Relaxed structures: Li2SnGeS4

In Li2SnGeS4, every S atom was replaced by O, Se or Te. Each began in the structure of Li2SnGeS4, and the atoms and the lattice relaxed within its symmetry.

Li2SnGeS4 (Cm), relaxed in PBEsol (VASP):
{"group": "Cm", "cell": {"a": 7.787, "b": 9.155, "c": 5.888, "beta": 129.05}, "sites": [["Ge", "2a", 0.0109, 0.5, 0.5223], ["Li", "4b", 0.4989, 0.2516, 0.0007], ["S", "2a", 0.0159, 0.5, 0.1478], ["S", "2a", 0.363, 0.5, 0.9329], ["S", "4b", 0.341, 0.2006, 0.4961], ["Sn", "2a", 0.4648, 0.5, 0.4666]]}

Li2SnGeS4 (Cm), relaxed in LDA (SIESTA):
{"group": "Cm", "cell": {"a": 7.47, "b": 9.141, "c": 5.88, "beta": 128.96}, "sites": [["Ge", "2a", 0.0073, 0.5, 0.5142], ["Li", "4b", 0.0022, 0.2497, 0.0055], ["S", "2a", 0.3756, 0.5, 0.9229], ["S", "2a", 0.4873, 0, 0.1187], ["S", "4b", 0.335, 0.2022, 0.5056], ["Sn", "2a", 0.49, 0.5, 0.4852]]}

Li2SnGeO4 (Cm), relaxed in r2SCAN (VASP):
{"group": "Cm", "cell": {"a": 7.218, "b": 7.375, "c": 4.893, "beta": 131.74}, "sites": [["Ge", "2a", 0.494, 0, 0.4953], ["Li", "4b", 0.0032, 0.2496, 0.0078], ["O", "2a", 0.1777, 0, 0.3024], ["O", "2a", 0.4386, 0, 0.0815], ["O", "4b", 0.1503, 0.3043, 0.7577], ["Sn", "2a", 0.0482, 0, 0.5841]]}

Li2SnGeSe4 (Cm), relaxed in PBEsol (VASP):
{"group": "Cm", "cell": {"a": 8.022, "b": 9.627, "c": 6.189, "beta": 128.63}, "sites": [["Ge", "2a", 0.0115, 0.5, 0.5245], ["Li", "4b", 0.0017, 0.2485, 0.0028], ["Se", "2a", 0.0075, 0.5, 0.1374], ["Se", "2a", 0.3732, 0.5, 0.9365], ["Se", "4b", 0.3378, 0.2042, 0.5003], ["Sn", "2a", 0.4632, 0.5, 0.4585]]}

Li2SnGeSe4 (Cm), relaxed in r2SCAN (VASP):
{"group": "Cm", "cell": {"a": 8.671, "b": 9.653, "c": 6.267, "beta": 130.27}, "sites": [["Ge", "2a", 0.016, 0.5, 0.528], ["Li", "4b", 0.4995, 0.2547, 0.9974], ["Se", "2a", 0.0248, 0.5, 0.1559], ["Se", "2a", 0.3598, 0.5, 0.948], ["Se", "4b", 0.3467, 0.2009, 0.4898], ["Sn", "2a", 0.4414, 0.5, 0.4569]]}

Li2SnGeTe4 (Cm), relaxed in r2SCAN (VASP) (doubtful: it relaxed to a cell whose proportions differ from the given one's by over 8%):
{"group": "Cm", "cell": {"a": 9.39, "b": 10.464, "c": 6.794, "beta": 130.15}, "sites": [["Ge", "2a", 0.0188, 0.5, 0.5326], ["Li", "4b", 0.003, 0.2448, 0], ["Sn", "2a", 0.4289, 0.5, 0.4433], ["Te", "2a", 0.0193, 0.5, 0.1479], ["Te", "2a", 0.3658, 0.5, 0.9557], ["Te", "4b", 0.3477, 0.2051, 0.4918]]}

Li2SnGeTe4 (Cm), relaxed in LDA (SIESTA):
{"group": "Cm", "cell": {"a": 8.148, "b": 10.165, "c": 6.734, "beta": 127.08}, "sites": [["Ge", "2a", 0.0056, 0.5, 0.5228], ["Li", "4b", 0.0462, 0.2488, 0.0142], ["Sn", "2a", 0.4519, 0.5, 0.4361], ["Te", "2a", 0.3836, 0.5, 0.9399], ["Te", "2a", 0.4641, 0, 0.1052], ["Te", "4b", 0.3184, 0.2088, 0.5154]]}

Li2SnGeSe4 (Cm), held on the lattice of Li2SnGeS4, relaxed in PBEsol (VASP):
{"group": "Cm", "cell": {"a": 7.786, "b": 9.154, "c": 5.888, "beta": 129.05}, "sites": [["Ge", "2a", 0.005, 0.5, 0.5096], ["Li", "4b", 0.0022, 0.2483, 0.006], ["Se", "2a", 0.376, 0.5, 0.9317], ["Se", "2a", 0.4666, 0, 0.0846], ["Se", "4b", 0.3346, 0.2121, 0.5008], ["Sn", "2a", 0.0132, 0, 0.5238]]}

Li2SnGeSe4 (Cm), held on the lattice of Li2SnGeS4, relaxed in r2SCAN (VASP):
{"group": "Cm", "cell": {"a": 8.288, "b": 9.189, "c": 5.944, "beta": 130.3}, "sites": [["Ge", "2a", 0.0154, 0.5, 0.5244], ["Li", "4b", 0.4843, 0.252, 0.99], ["Se", "2a", 0.0263, 0.5, 0.1427], ["Se", "2a", 0.3702, 0.5, 0.9549], ["Se", "4b", 0.3374, 0.2067, 0.4793], ["Sn", "2a", 0.4792, 0.5, 0.5025]]}
